Relaxed structures from a DFT study of In on Mo's site in MoTe2 (P63/mmc)

They can include metastable forms and reference structures, such as a clean host or a free molecule. Learned potentials proposed many of the starting structures, and made any amorphous part.

A periodic cell (InMo17Te36, charge -1), relaxed in r2SCAN+rVV10:
54
Lattice="10.6266 0 0 5.3133 9.2029 0 0 0 14.1809" pbc="T T T"
Te 8.887 7.178 1.618
Te 1.927 0.842 1.668
Te 5.333 0.999 1.677
Te 7.083 4.083 1.747
Te 10.548 4.321 1.673
Te 12.388 7.196 1.683
Te 8.825 1.004 1.783
Te 3.492 4.065 1.818
Te 5.304 7.159 1.751
Mo 3.66 1.931 3.541
Mo 6.957 2.024 3.538
In 10.914 2.211 3.545
Mo 5.344 5.126 3.54
Mo 8.729 5.317 3.542
Mo 12.354 5.274 3.539
Mo 7.199 7.97 3.538
Mo 14.091 8.086 3.544
Mo 10.617 8.179 3.54
Te 8.818 1.002 5.304
Te 3.492 4.064 5.264
Te 7.083 4.082 5.331
Te 5.306 7.157 5.332
Te 1.927 0.84 5.41
Te 5.335 0.999 5.402
Te 10.547 4.321 5.413
Te 12.385 7.192 5.399
Te 8.887 7.18 5.462
Te 3.539 2.043 8.836
Te 7.082 2.041 8.837
Te 10.625 2.044 8.838
Te 5.301 5.107 8.835
Te 8.843 5.108 8.842
Te 12.394 5.109 8.834
Te 7.072 8.173 8.844
Te 14.166 8.183 8.832
Te 10.62 8.181 8.851
Mo 1.776 1.02 10.633
Mo 5.311 1.032 10.636
Mo 8.855 1.023 10.633
Mo 3.536 4.088 10.633
Mo 7.076 4.087 10.633
Mo 10.624 4.098 10.633
Mo 5.305 7.155 10.634
Mo 8.846 7.153 10.634
Mo 12.404 7.155 10.631
Te 3.537 2.044 12.433
Te 7.086 2.04 12.433
Te 10.625 2.044 12.428
Te 5.302 5.106 12.432
Te 8.842 5.106 12.423
Te 12.394 5.111 12.429
Te 7.074 8.172 12.424
Te 10.624 8.175 12.416
Te 14.164 8.181 12.43

A periodic cell (InMo17Te36, charge -1, atomic moments summing to 1.8 μB), relaxed in r2SCAN+rVV10:
54
Lattice="10.6266 0 0 5.3133 9.2029 0 0 0 14.1809" pbc="T T T"
Te 1.907 0.911 1.701
Te 5.332 0.998 1.656
Te 8.748 0.957 1.731
Te 10.598 4.282 1.693
Te 8.888 7.187 1.673
Te 12.389 7.194 1.663
Te 3.5 4.063 1.808
Te 7.095 4.083 1.771
Te 5.313 7.16 1.761
Mo 3.697 1.941 3.542
Mo 6.941 2.001 3.541
In 10.702 2.116 3.542
Mo 5.321 5.12 3.542
Mo 8.815 5.276 3.542
Mo 12.387 5.298 3.541
Mo 7.181 8.063 3.541
Mo 14.083 8.072 3.542
Mo 10.649 8.201 3.541
Te 3.499 4.065 5.276
Te 7.096 4.082 5.312
Te 5.314 7.16 5.325
Te 1.907 0.91 5.378
Te 5.334 0.996 5.428
Te 8.748 0.957 5.353
Te 10.599 4.282 5.392
Te 8.888 7.186 5.409
Te 12.389 7.192 5.419
Te 3.541 2.045 8.837
Te 7.084 2.044 8.837
Te 10.625 2.045 8.839
Te 5.309 5.109 8.834
Te 8.849 5.112 8.837
Te 12.397 5.11 8.834
Te 7.079 8.177 8.838
Te 10.624 8.182 8.849
Te 14.169 8.181 8.835
Mo 1.777 1.021 10.633
Mo 5.316 1.033 10.635
Mo 8.854 1.023 10.633
Mo 3.542 4.09 10.632
Mo 7.084 4.09 10.632
Mo 10.627 4.1 10.632
Mo 5.313 7.158 10.633
Mo 8.85 7.157 10.632
Mo 12.407 7.156 10.631
Te 3.539 2.045 12.431
Te 7.086 2.044 12.431
Te 10.625 2.045 12.426
Te 5.31 5.108 12.43
Te 8.849 5.111 12.426
Te 12.398 5.111 12.427
Te 7.08 8.176 12.428
Te 10.627 8.177 12.417
Te 14.169 8.179 12.428

A periodic cell (InMo17Te36, charge +1), relaxed in r2SCAN+rVV10:
54
Lattice="10.6266 0 0 5.3133 9.2029 0 0 0 14.1809" pbc="T T T"
Te 10.507 4.349 1.647
Te 8.899 7.188 1.626
Te 1.93 0.795 1.651
Te 5.31 0.989 1.653
Te 7.086 4.086 1.736
Te 5.316 7.15 1.73
Te 12.364 7.177 1.668
Te 3.532 4.086 1.809
Te 8.89 1.035 2.014
Mo 3.653 1.95 3.545
In 11.296 2.44 3.541
Mo 5.38 5.146 3.546
Mo 12.364 5.25 3.544
Mo 8.722 5.33 3.548
Mo 7.204 7.956 3.544
Mo 14.11 8.011 3.545
Mo 10.62 8.187 3.546
Mo 6.904 2.065 3.551
Te 8.881 1.037 5.086
Te 3.529 4.085 5.281
Te 1.926 0.794 5.434
Te 5.3 0.986 5.439
Te 7.087 4.089 5.36
Te 10.509 4.342 5.444
Te 5.315 7.149 5.361
Te 12.366 7.175 5.424
Te 8.898 7.188 5.465
Te 3.543 2.05 8.844
Te 7.092 2.041 8.84
Te 10.625 2.046 8.833
Te 5.309 5.111 8.832
Te 12.402 5.113 8.84
Te 14.171 8.19 8.835
Te 8.846 5.111 8.853
Te 7.076 8.175 8.852
Te 10.627 8.183 8.852
Mo 1.77 1.031 10.634
Mo 5.321 1.032 10.634
Mo 8.866 1.029 10.634
Mo 3.549 4.096 10.634
Mo 7.078 4.09 10.634
Mo 10.633 4.09 10.633
Mo 5.31 7.154 10.633
Mo 8.857 7.161 10.634
Mo 12.408 7.163 10.633
Te 3.543 2.049 12.427
Te 7.094 2.041 12.431
Te 10.626 2.044 12.434
Te 5.31 5.109 12.435
Te 8.846 5.109 12.416
Te 12.403 5.112 12.424
Te 7.078 8.173 12.416
Te 10.63 8.178 12.416
Te 14.17 8.187 12.428

A periodic cell (InMo17Te36, charge +1, atomic moments summing to 1.6 μB), relaxed in r2SCAN+rVV10:
54
Lattice="10.6266 0 0 5.3133 9.2029 0 0 0 14.1809" pbc="T T T"
Te 5.322 0.988 1.648
Te 8.896 7.183 1.615
Te 1.926 0.843 1.696
Te 7.093 4.084 1.748
Te 10.551 4.327 1.687
Te 5.311 7.157 1.742
Te 12.373 7.196 1.657
Te 8.787 0.977 1.817
Te 3.505 4.072 1.81
Mo 3.687 1.94 3.544
Mo 6.931 2.026 3.541
In 10.866 2.206 3.543
Mo 5.353 5.134 3.542
Mo 8.739 5.333 3.546
Mo 12.377 5.295 3.541
Mo 7.207 7.971 3.538
Mo 14.09 8.053 3.544
Mo 10.624 8.19 3.543
Te 8.787 0.977 5.268
Te 3.505 4.071 5.275
Te 7.092 4.083 5.337
Te 5.313 7.158 5.342
Te 1.929 0.842 5.387
Te 5.326 0.987 5.437
Te 10.551 4.327 5.399
Te 12.372 7.19 5.427
Te 8.891 7.19 5.47
Te 3.538 2.044 8.839
Te 7.083 2.042 8.84
Te 10.624 2.043 8.833
Te 5.304 5.107 8.833
Te 8.842 5.108 8.843
Te 12.396 5.109 8.837
Te 7.073 8.173 8.845
Te 14.166 8.181 8.838
Te 10.622 8.18 8.852
Mo 1.769 1.024 10.632
Mo 5.314 1.03 10.632
Mo 8.86 1.026 10.632
Mo 3.542 4.091 10.632
Mo 7.075 4.09 10.632
Mo 10.626 4.091 10.63
Mo 5.308 7.151 10.632
Mo 8.848 7.156 10.632
Mo 12.403 7.156 10.631
Te 3.538 2.044 12.425
Te 7.085 2.042 12.426
Te 10.624 2.044 12.43
Te 5.304 5.106 12.431
Te 8.844 5.107 12.418
Te 12.396 5.109 12.424
Te 7.074 8.172 12.42
Te 10.624 8.176 12.412
Te 14.166 8.18 12.423

A periodic cell (InMo17Te36, charge +3), relaxed in r2SCAN+rVV10:
54
Lattice="10.6266 0 0 5.3133 9.2029 0 0 0 14.1809" pbc="T T T"
Te 5.346 0.989 1.633
Te 8.911 7.214 1.629
Te 12.378 7.177 1.638
Te 1.95 0.797 1.675
Te 7.077 4.091 1.738
Te 10.516 4.362 1.653
Te 5.322 7.138 1.736
Te 3.497 4.06 1.815
Te 8.852 1.002 1.973
Mo 3.69 1.924 3.543
In 11.155 2.361 3.531
Mo 8.725 5.325 3.537
Mo 14.1 7.995 3.549
Mo 10.676 8.213 3.548
Mo 6.895 2.07 3.554
Mo 5.34 5.126 3.552
Mo 12.37 5.306 3.561
Mo 7.199 7.963 3.556
Te 8.85 1.027 5.126
Te 3.49 4.069 5.288
Te 1.933 0.791 5.424
Te 7.083 4.103 5.36
Te 10.523 4.358 5.415
Te 5.313 7.147 5.364
Te 5.318 0.996 5.461
Te 8.931 7.182 5.47
Te 12.385 7.209 5.462
Te 7.094 2.046 8.834
Te 10.627 2.047 8.828
Te 3.545 2.052 8.848
Te 5.31 5.112 8.823
Te 12.405 5.114 8.841
Te 14.173 8.192 8.832
Te 8.844 5.11 8.854
Te 7.078 8.174 8.852
Te 10.632 8.191 8.855
Mo 1.767 1.034 10.632
Mo 5.332 1.038 10.633
Mo 8.867 1.03 10.631
Mo 3.564 4.105 10.631
Mo 7.072 4.087 10.635
Mo 10.633 4.086 10.63
Mo 5.305 7.151 10.629
Mo 8.861 7.163 10.631
Mo 12.417 7.168 10.63
Te 7.099 2.042 12.432
Te 10.628 2.045 12.434
Te 3.546 2.05 12.421
Te 5.311 5.11 12.441
Te 8.847 5.11 12.413
Te 12.406 5.112 12.416
Te 7.077 8.171 12.412
Te 10.637 8.18 12.411
Te 14.175 8.187 12.429

A periodic cell (InMo17Te36, atomic moments summing to 0.7 μB), relaxed in r2SCAN+rVV10:
54
Lattice="10.6266 0 0 5.3133 9.2029 0 0 0 14.1809" pbc="T T T"
Te 10.517 4.347 1.649
Te 8.893 7.184 1.62
Te 1.93 0.804 1.653
Te 5.323 0.997 1.679
Te 7.09 4.081 1.748
Te 5.31 7.155 1.745
Te 12.381 7.188 1.691
Te 3.519 4.078 1.809
Te 8.888 1.036 1.898
Mo 3.645 1.95 3.545
Mo 6.952 2.035 3.547
In 11.193 2.38 3.541
Mo 5.363 5.137 3.545
Mo 12.362 5.244 3.543
Mo 8.725 5.329 3.546
Mo 7.202 7.957 3.543
Mo 14.11 8.068 3.548
Mo 10.611 8.181 3.545
Te 8.878 1.032 5.207
Te 3.518 4.078 5.28
Te 7.089 4.081 5.343
Te 5.311 7.154 5.347
Te 1.927 0.804 5.433
Te 5.321 0.995 5.412
Te 10.516 4.339 5.438
Te 12.38 7.184 5.4
Te 8.893 7.185 5.469
Te 3.546 2.048 8.841
Te 7.091 2.044 8.84
Te 10.632 2.049 8.835
Te 5.309 5.11 8.834
Te 8.849 5.112 8.85
Te 12.403 5.114 8.838
Te 14.173 8.189 8.836
Te 7.079 8.176 8.85
Te 10.629 8.184 8.851
Mo 1.778 1.029 10.635
Mo 5.321 1.033 10.636
Mo 8.868 1.031 10.634
Mo 3.548 4.095 10.634
Mo 7.08 4.091 10.634
Mo 10.634 4.096 10.634
Mo 5.312 7.155 10.634
Mo 8.857 7.161 10.635
Mo 12.409 7.162 10.633
Te 3.545 2.049 12.431
Te 7.094 2.043 12.432
Te 10.631 2.048 12.433
Te 5.31 5.11 12.435
Te 8.849 5.111 12.418
Te 12.403 5.114 12.428
Te 7.08 8.176 12.419
Te 10.631 8.18 12.418
Te 14.172 8.186 12.428

A periodic cell (InMo17Te36, atomic moments summing to 2.5 μB), relaxed in r2SCAN+rVV10:
54
Lattice="10.6266 0 0 5.3133 9.2029 0 0 0 14.1809" pbc="T T T"
Te 5.34 0.993 1.636
Te 12.388 7.201 1.645
Te 1.924 0.885 1.697
Te 10.586 4.305 1.683
Te 8.906 7.195 1.676
Te 8.773 0.967 1.82
Te 3.507 4.069 1.815
Te 7.099 4.094 1.764
Te 5.326 7.155 1.754
Mo 3.708 1.938 3.545
Mo 6.922 2.027 3.544
In 10.846 2.199 3.546
Mo 5.335 5.125 3.545
Mo 8.813 5.281 3.545
Mo 12.388 5.308 3.545
Mo 14.092 8.041 3.545
Mo 7.188 8.057 3.544
Mo 10.672 8.215 3.545
Te 8.772 0.968 5.269
Te 3.507 4.068 5.275
Te 7.099 4.094 5.324
Te 5.326 7.154 5.336
Te 1.926 0.883 5.394
Te 10.587 4.306 5.408
Te 8.907 7.195 5.412
Te 12.389 7.2 5.443
Te 5.341 0.992 5.454
Te 3.551 2.051 8.843
Te 7.096 2.05 8.842
Te 10.636 2.051 8.837
Te 5.318 5.115 8.835
Te 8.858 5.117 8.844
Te 12.409 5.116 8.841
Te 7.088 8.181 8.845
Te 14.181 8.189 8.84
Te 10.634 8.187 8.852
Mo 1.783 1.03 10.635
Mo 5.327 1.037 10.636
Mo 8.871 1.033 10.634
Mo 3.556 4.098 10.635
Mo 7.091 4.098 10.635
Mo 10.638 4.1 10.634
Mo 5.323 7.16 10.635
Mo 8.863 7.164 10.635
Mo 12.416 7.165 10.634
Te 7.098 2.05 12.43
Te 3.549 2.051 12.43
Te 10.636 2.05 12.432
Te 5.319 5.114 12.435
Te 8.858 5.116 12.425
Te 12.409 5.116 12.426
Te 7.089 8.181 12.425
Te 10.636 8.183 12.418
Te 14.18 8.187 12.428

A periodic cell (InMo17Te36, charge +2, atomic moments summing to 0.9 μB), relaxed in r2SCAN+rVV10:
54
Lattice="10.6266 0 0 5.3133 9.2029 0 0 0 14.1809" pbc="T T T"
Te 5.332 0.993 1.637
Te 8.915 7.197 1.632
Te 12.377 7.189 1.644
Te 1.932 0.796 1.665
Te 7.082 4.095 1.734
Te 10.512 4.349 1.655
Te 5.32 7.141 1.727
Te 3.504 4.069 1.824
Te 8.862 1.019 1.986
Mo 3.675 1.914 3.545
Mo 6.896 2.073 3.55
In 11.198 2.388 3.546
Mo 5.363 5.138 3.546
Mo 8.726 5.321 3.546
Mo 12.35 5.295 3.547
Mo 7.196 7.965 3.545
Mo 14.108 7.999 3.542
Mo 10.666 8.21 3.546
Te 8.859 1.025 5.106
Te 3.504 4.069 5.268
Te 1.93 0.793 5.428
Te 7.083 4.098 5.361
Te 10.516 4.35 5.436
Te 5.318 7.143 5.361
Te 12.383 7.196 5.447
Te 5.323 0.991 5.455
Te 8.917 7.193 5.459
Te 7.095 2.045 8.84
Te 10.625 2.046 8.832
Te 3.545 2.05 8.845
Te 5.308 5.111 8.834
Te 12.404 5.115 8.842
Te 14.174 8.192 8.836
Te 8.846 5.113 8.852
Te 7.079 8.174 8.852
Te 10.63 8.186 8.856
Mo 1.77 1.032 10.634
Mo 5.327 1.036 10.634
Mo 8.866 1.029 10.633
Mo 3.55 4.096 10.634
Mo 7.079 4.092 10.635
Mo 10.634 4.089 10.633
Mo 5.312 7.155 10.633
Mo 8.858 7.161 10.634
Mo 12.414 7.166 10.634
Te 3.546 2.048 12.425
Te 7.098 2.043 12.431
Te 10.626 2.044 12.433
Te 5.309 5.108 12.434
Te 8.848 5.11 12.416
Te 12.404 5.112 12.422
Te 7.08 8.172 12.416
Te 10.633 8.18 12.413
Te 14.174 8.188 12.428

A periodic cell (InMo17Te36, charge -3), relaxed in r2SCAN+rVV10:
54
Lattice="10.6266 0 0 5.3133 9.2029 0 0 0 14.1809" pbc="T T T"
Te 1.88 0.912 1.712
Te 5.314 0.994 1.672
Te 10.588 4.257 1.704
Te 8.867 7.172 1.716
Te 12.375 7.186 1.681
Te 8.737 0.952 1.755
Te 3.479 4.054 1.818
Te 7.076 4.088 1.777
Te 5.305 7.144 1.776
Mo 3.668 1.936 3.555
Mo 6.915 2.013 3.551
In 10.686 2.1 3.554
Mo 5.297 5.103 3.552
Mo 8.821 5.233 3.552
Mo 12.36 5.275 3.552
Mo 14.07 8.048 3.557
Mo 7.155 8.084 3.554
Mo 10.634 8.192 3.553
Te 3.478 4.057 5.288
Te 7.078 4.087 5.321
Te 5.306 7.141 5.335
Te 1.882 0.91 5.395
Te 8.738 0.949 5.354
Te 5.319 0.993 5.434
Te 10.587 4.251 5.401
Te 8.867 7.172 5.389
Te 12.372 7.18 5.427
Te 3.54 2.046 8.836
Te 7.087 2.044 8.838
Te 10.627 2.047 8.846
Te 5.31 5.11 8.832
Te 8.85 5.112 8.837
Te 12.398 5.11 8.836
Te 7.079 8.173 8.835
Te 14.171 8.182 8.831
Te 10.624 8.181 8.852
Mo 1.783 1.015 10.636
Mo 5.314 1.038 10.64
Mo 8.851 1.02 10.637
Mo 3.541 4.089 10.638
Mo 7.085 4.091 10.638
Mo 10.626 4.108 10.641
Mo 5.313 7.159 10.638
Mo 8.845 7.154 10.638
Mo 12.411 7.153 10.636
Te 3.538 2.045 12.442
Te 7.089 2.044 12.444
Te 10.627 2.045 12.429
Te 5.311 5.11 12.444
Te 8.846 5.112 12.441
Te 12.4 5.111 12.439
Te 7.081 8.177 12.44
Te 10.627 8.178 12.424
Te 14.169 8.183 12.438

A periodic cell (InMo17Te36, charge -2, atomic moments summing to 0.9 μB), relaxed in r2SCAN+rVV10:
54
Lattice="10.6266 0 0 5.3133 9.2029 0 0 0 14.1809" pbc="T T T"
Te 1.886 0.905 1.709
Te 5.314 0.986 1.651
Te 10.584 4.274 1.696
Te 8.869 7.182 1.68
Te 12.371 7.193 1.67
Te 8.748 0.957 1.759
Te 3.471 4.048 1.832
Te 7.084 4.072 1.784
Te 5.298 7.143 1.776
Mo 6.903 1.975 3.549
Mo 3.687 1.904 3.554
In 10.705 2.116 3.552
Mo 5.307 5.103 3.552
Mo 8.81 5.272 3.552
Mo 12.345 5.299 3.55
Mo 7.166 8.055 3.552
Mo 14.056 8.056 3.556
Mo 10.634 8.205 3.552
Te 8.748 0.957 5.347
Te 3.469 4.049 5.271
Te 7.085 4.071 5.314
Te 5.299 7.141 5.331
Te 1.887 0.903 5.395
Te 10.584 4.271 5.407
Te 8.87 7.18 5.424
Te 12.368 7.189 5.435
Te 5.319 0.985 5.453
Te 3.541 2.044 8.841
Te 7.087 2.044 8.843
Te 10.627 2.046 8.847
Te 5.308 5.108 8.838
Te 8.849 5.111 8.841
Te 12.398 5.111 8.838
Te 7.077 8.175 8.841
Te 14.171 8.184 8.837
Te 10.623 8.181 8.856
Mo 1.781 1.017 10.638
Mo 5.315 1.035 10.642
Mo 8.854 1.022 10.639
Mo 3.54 4.089 10.639
Mo 7.085 4.09 10.639
Mo 10.627 4.105 10.64
Mo 5.312 7.158 10.639
Mo 8.846 7.154 10.639
Mo 12.409 7.156 10.637
Te 3.538 2.044 12.44
Te 7.089 2.043 12.441
Te 10.628 2.046 12.431
Te 5.308 5.108 12.44
Te 8.847 5.111 12.436
Te 12.399 5.112 12.437
Te 7.079 8.176 12.437
Te 10.626 8.176 12.422
Te 14.17 8.181 12.436

A periodic cell (InMo17Te36, charge +2, atomic moments summing to 0.8 μB), relaxed in r2SCAN+rVV10:
54
Lattice="10.6266 0 0 5.3133 9.2029 0 0 0 14.1809" pbc="T T T"
Te 5.383 0.992 1.618
Te 8.972 7.203 1.616
Te 12.426 7.19 1.628
Te 1.996 0.841 1.679
Te 7.159 4.096 1.735
Te 10.606 4.345 1.669
Te 5.383 7.16 1.723
Te 3.576 4.081 1.808
Te 8.857 0.982 1.914
Mo 3.756 1.941 3.537
Mo 6.947 2.058 3.544
In 11.066 2.299 3.546
Mo 5.428 5.147 3.536
Mo 8.807 5.344 3.538
Mo 12.44 5.308 3.538
Mo 7.275 7.983 3.534
Mo 14.15 8.009 3.53
Mo 10.71 8.212 3.538
Te 8.843 0.986 5.166
Te 3.578 4.083 5.265
Te 7.158 4.101 5.343
Te 5.382 7.162 5.345
Te 1.996 0.835 5.394
Te 10.61 4.35 5.413
Te 12.434 7.201 5.447
Te 5.372 0.991 5.459
Te 8.97 7.202 5.459
Te 10.624 2.05 8.83
Te 3.543 2.054 8.844
Te 7.092 2.05 8.841
Te 5.31 5.117 8.83
Te 8.847 5.116 8.848
Te 12.404 5.118 8.844
Te 7.078 8.178 8.847
Te 14.175 8.193 8.835
Te 10.628 8.188 8.854
Mo 1.767 1.036 10.633
Mo 5.325 1.038 10.632
Mo 8.865 1.03 10.632
Mo 3.554 4.1 10.632
Mo 7.08 4.101 10.634
Mo 10.633 4.091 10.632
Mo 5.315 7.159 10.632
Mo 8.856 7.162 10.632
Mo 12.413 7.171 10.633
Te 7.095 2.049 12.426
Te 10.625 2.047 12.433
Te 3.545 2.051 12.423
Te 5.311 5.114 12.435
Te 8.848 5.114 12.418
Te 12.405 5.114 12.418
Te 7.08 8.176 12.417
Te 10.631 8.183 12.411
Te 14.174 8.191 12.427

A periodic cell (InMo17Te36, charge +2, atomic moments summing to 0.7 μB), relaxed in r2SCAN+rVV10:
54
Lattice="10.6266 0 0 5.3133 9.2029 0 0 0 14.1809" pbc="T T T"
Te 5.29 0.981 1.606
Te 8.864 7.19 1.588
Te 12.332 7.177 1.605
Te 1.879 0.862 1.7
Te 7.061 4.086 1.719
Te 10.528 4.306 1.693
Te 5.281 7.16 1.71
Te 8.737 0.963 1.777
Te 3.463 4.061 1.761
Mo 3.679 1.952 3.512
Mo 6.874 2.017 3.509
Mo 5.292 5.121 3.507
Mo 8.714 5.325 3.515
Mo 12.384 5.314 3.519
Mo 7.173 7.979 3.517
Mo 14.031 8.034 3.498
Mo 10.614 8.193 3.517
In 10.797 2.177 3.584
Te 8.711 0.96 5.25
Te 3.471 4.068 5.268
Te 7.056 4.083 5.304
Te 5.273 7.159 5.305
Te 1.918 0.839 5.373
Te 5.293 0.988 5.422
Te 10.54 4.351 5.379
Te 8.871 7.182 5.439
Te 12.354 7.203 5.422
Te 3.54 2.049 8.836
Te 7.084 2.047 8.833
Te 10.622 2.045 8.822
Te 5.307 5.113 8.824
Te 8.841 5.113 8.838
Te 12.398 5.114 8.834
Te 7.074 8.174 8.838
Te 10.623 8.184 8.848
Te 14.169 8.186 8.833
Mo 1.766 1.028 10.624
Mo 5.317 1.035 10.627
Mo 8.86 1.03 10.628
Mo 3.547 4.099 10.626
Mo 7.075 4.095 10.629
Mo 10.626 4.09 10.622
Mo 5.307 7.154 10.627
Mo 8.848 7.16 10.628
Mo 12.409 7.162 10.628
Te 3.538 2.048 12.416
Te 7.086 2.046 12.421
Te 10.625 2.047 12.424
Te 5.305 5.11 12.429
Te 8.848 5.11 12.413
Te 12.395 5.11 12.415
Te 7.074 8.178 12.414
Te 10.627 8.181 12.404
Te 14.168 8.183 12.422

A periodic cell (InMo17Te36, charge +1, atomic moments summing to 1.6 μB), relaxed in r2SCAN+rVV10:
54
Lattice="10.6266 0 0 5.3133 9.2029 0 0 0 14.1809" pbc="T T T"
Te 8.881 7.197 1.61
Te 1.913 0.834 1.671
Te 5.309 1.009 1.656
Te 7.072 4.099 1.74
Te 10.516 4.349 1.669
Te 5.294 7.167 1.734
Te 12.361 7.207 1.663
Te 8.804 1.01 1.831
Te 3.485 4.086 1.805
Mo 3.647 1.953 3.537
Mo 6.927 2.052 3.536
In 10.962 2.274 3.533
Mo 5.337 5.147 3.537
Mo 8.712 5.343 3.541
Mo 12.348 5.293 3.539
Mo 7.185 7.977 3.534
Mo 14.087 8.07 3.537
Mo 10.609 8.203 3.538
Te 8.809 1.015 5.237
Te 3.486 4.084 5.272
Te 7.071 4.098 5.336
Te 5.295 7.167 5.339
Te 1.912 0.833 5.4
Te 5.309 1.01 5.418
Te 10.518 4.348 5.409
Te 12.362 7.208 5.412
Te 8.879 7.201 5.465
Te 3.536 2.057 8.831
Te 7.082 2.054 8.831
Te 10.622 2.056 8.826
Te 5.299 5.119 8.826
Te 8.839 5.121 8.837
Te 12.393 5.122 8.829
Te 7.07 8.185 8.839
Te 10.621 8.194 8.844
Te 14.164 8.195 8.829
Mo 1.768 1.036 10.625
Mo 5.312 1.043 10.625
Mo 8.857 1.038 10.624
Mo 3.537 4.103 10.624
Mo 7.073 4.101 10.624
Mo 10.623 4.104 10.623
Mo 5.304 7.165 10.624
Mo 8.848 7.169 10.624
Mo 12.401 7.169 10.624
Te 3.536 2.056 12.419
Te 7.083 2.053 12.419
Te 10.622 2.056 12.422
Te 5.301 5.118 12.422
Te 8.842 5.119 12.41
Te 12.392 5.121 12.417
Te 7.072 8.183 12.411
Te 10.622 8.189 12.407
Te 14.164 8.192 12.418

A periodic cell (InMo17Te36, charge +1, atomic moments summing to 1.6 μB), relaxed in r2SCAN+rVV10:
54
Lattice="10.6266 0 0 5.3133 9.2029 0 0 0 14.1809" pbc="T T T"
Te 5.328 0.976 1.618
Te 12.369 7.194 1.615
Te 1.917 0.885 1.713
Te 10.598 4.286 1.711
Te 8.902 7.176 1.667
Te 8.736 0.935 1.805
Te 3.474 4.046 1.794
Te 7.081 4.082 1.776
Te 5.307 7.144 1.763
Mo 3.731 1.936 3.544
Mo 6.887 1.994 3.546
Mo 5.281 5.095 3.545
Mo 8.799 5.269 3.549
Mo 12.413 5.334 3.543
Mo 7.182 8.039 3.537
Mo 14.033 8.011 3.547
Mo 10.669 8.204 3.545
In 10.726 2.132 3.564
Te 8.717 0.926 5.303
Te 3.473 4.044 5.294
Te 7.081 4.083 5.317
Te 5.31 7.146 5.323
Te 1.918 0.881 5.369
Te 10.595 4.299 5.395
Te 8.894 7.185 5.419
Te 5.328 0.975 5.474
Te 12.367 7.187 5.475
Te 3.542 2.034 8.848
Te 7.089 2.034 8.847
Te 10.629 2.031 8.838
Te 5.311 5.097 8.839
Te 8.848 5.098 8.846
Te 12.401 5.098 8.846
Te 7.08 8.162 8.847
Te 14.175 8.169 8.845
Te 10.627 8.169 8.859
Mo 1.774 1.01 10.638
Mo 5.32 1.021 10.638
Mo 8.865 1.014 10.637
Mo 3.549 4.081 10.638
Mo 7.083 4.081 10.639
Mo 10.629 4.08 10.636
Mo 5.316 7.141 10.638
Mo 8.854 7.143 10.637
Mo 12.41 7.146 10.636
Te 3.542 2.033 12.429
Te 7.092 2.032 12.431
Te 10.629 2.032 12.435
Te 5.311 5.095 12.438
Te 8.851 5.097 12.428
Te 12.4 5.098 12.427
Te 7.082 8.161 12.43
Te 10.629 8.166 12.415
Te 14.173 8.168 12.43

A periodic cell (InMo17Te36, charge -2, atomic moments summing to 0.9 μB), relaxed in r2SCAN+rVV10:
54
Lattice="10.6266 0 0 5.3133 9.2029 0 0 0 14.1809" pbc="T T T"
Te 1.907 0.879 1.664
Te 5.323 1 1.67
Te 10.573 4.294 1.663
Te 8.883 7.181 1.661
Te 12.384 7.19 1.678
Te 8.802 0.99 1.776
Te 3.498 4.065 1.811
Te 7.092 4.081 1.768
Te 5.308 7.161 1.768
Mo 3.656 1.939 3.542
Mo 6.943 2.004 3.538
In 10.876 2.198 3.542
Mo 5.329 5.118 3.541
Mo 8.806 5.279 3.542
Mo 12.361 5.265 3.539
Mo 7.192 8.052 3.54
Mo 14.075 8.079 3.545
Mo 10.631 8.19 3.541
Te 8.8 0.989 5.309
Te 3.496 4.066 5.27
Te 7.093 4.08 5.312
Te 5.309 7.159 5.319
Te 1.909 0.878 5.417
Te 5.326 0.999 5.41
Te 10.573 4.291 5.421
Te 8.883 7.18 5.42
Te 12.381 7.185 5.403
Te 3.538 2.043 8.835
Te 7.083 2.041 8.834
Te 10.624 2.044 8.838
Te 5.304 5.108 8.832
Te 8.845 5.109 8.837
Te 12.394 5.109 8.833
Te 7.074 8.173 8.838
Te 10.62 8.181 8.848
Te 14.166 8.183 8.829
Mo 1.777 1.018 10.632
Mo 5.312 1.032 10.636
Mo 8.852 1.021 10.633
Mo 3.538 4.088 10.633
Mo 7.08 4.087 10.632
Mo 10.624 4.101 10.634
Mo 5.307 7.157 10.633
Mo 8.846 7.154 10.633
Mo 12.405 7.155 10.63
Te 3.536 2.043 12.434
Te 7.086 2.04 12.436
Te 10.624 2.044 12.427
Te 5.305 5.107 12.433
Te 8.844 5.108 12.428
Te 12.396 5.111 12.43
Te 7.076 8.174 12.428
Te 10.624 8.175 12.419
Te 14.165 8.181 12.432

A periodic cell (InMo17Te36, charge -3), relaxed in r2SCAN+rVV10:
54
Lattice="10.6266 0 0 5.3133 9.2029 0 0 0 14.1809" pbc="T T T"
Te 1.897 0.896 1.676
Te 5.328 1.006 1.669
Te 10.581 4.28 1.673
Te 8.883 7.182 1.704
Te 12.394 7.192 1.677
Te 8.787 0.982 1.77
Te 3.495 4.062 1.802
Te 7.087 4.095 1.768
Te 5.317 7.151 1.768
Mo 3.66 1.947 3.543
Mo 6.938 2.026 3.539
In 10.818 2.169 3.541
Mo 5.311 5.111 3.542
Mo 8.83 5.243 3.542
Mo 12.366 5.262 3.539
Mo 7.17 8.09 3.542
Mo 14.092 8.062 3.545
Mo 10.647 8.198 3.541
Te 8.788 0.978 5.315
Te 3.492 4.066 5.28
Te 7.088 4.093 5.311
Te 5.318 7.149 5.322
Te 1.903 0.893 5.405
Te 5.334 1.005 5.414
Te 10.58 4.274 5.409
Te 8.884 7.182 5.378
Te 12.391 7.185 5.406
Te 3.538 2.044 8.832
Te 7.085 2.041 8.83
Te 10.623 2.045 8.84
Te 5.308 5.109 8.827
Te 8.847 5.111 8.833
Te 12.395 5.109 8.831
Te 7.076 8.172 8.832
Te 10.623 8.18 8.846
Te 14.168 8.183 8.823
Mo 1.78 1.015 10.63
Mo 5.313 1.036 10.635
Mo 8.848 1.019 10.632
Mo 3.538 4.088 10.632
Mo 7.082 4.087 10.632
Mo 10.623 4.105 10.635
Mo 5.308 7.159 10.633
Mo 8.845 7.153 10.633
Mo 12.408 7.153 10.63
Te 3.536 2.043 12.435
Te 7.087 2.041 12.441
Te 10.624 2.043 12.425
Te 5.308 5.109 12.438
Te 8.843 5.111 12.433
Te 12.397 5.11 12.432
Te 7.078 8.175 12.432
Te 10.625 8.177 12.419
Te 14.166 8.183 12.435
